Computed properties of TiSiCSn (Pmn21)

TiSiCSn was derived from GeSiCSn (Pmn21; itself made from SiC by substitution) by replacing Ge by Ti.

Method
We optimised the atoms and lattice with plane-wave PBEsol in Quantum ESPRESSO, keeping the symmetry. For comparison we relaxed it with the machine-learned potential MACE-MPA-0.

Computing times, on virtual CPUs of a shared server
Method | k-points | One run
PBEsol (Quantum ESPRESSO) | 12×4×7 | 3 min on 8 CPUs
r2SCAN (VASP) | 12×4×7 | not given
MACE-MPA-0 | n/a | under 1 s on 1 CPU
One run is the wall time to compute the 8-atom cell from scratch, at fixed geometry with those k-points, plus any analysis of its bands, orbitals and charges, which differs between methods.

An atom moved by 0.8 Å as the cell relaxed, so its bonds may not be those that it was built with. The cell's proportions changed by 27% as it relaxed. The density of states is a broadened average over interpolated bands, and can be 20% or more from the value at the Fermi level itself. The formation energy's elemental references include diamond-cubic C.

Structure
The crystal is orthorhombic (Pmn21). Its primitive cell in fractional coordinates:
a, b, c = 3.159, 9.096, 4.224 Å; α, β, γ = 90°, 90°, 90°
C 0 0.9291 0.0649
C 0.5 0.0709 0.5649
Si 0.5 0.9055 0.3002
Si 0 0.0945 0.8002
Ti 0 0.4165 0.8296
Ti 0.5 0.5835 0.3296
Sn 0.5 0.2799 0.3053
Sn 0 0.7201 0.8053

Stability
At 0 K, MACE-MPA-0 finds almost no stiffness against one strain. In PBEsol it is unstable against its elements.

Properties
Method | Formation energy (eV/atom) | Volume per atom (Å³) | Density of states at E_F (states/eV per atom)
PBEsol | 0.089 | 15.17 | 0.58
MACE-MPA-0 | 0.044 | 15.34 | n/a

It has no band gap in PBEsol, and the states at the Fermi level are mainly Ti d.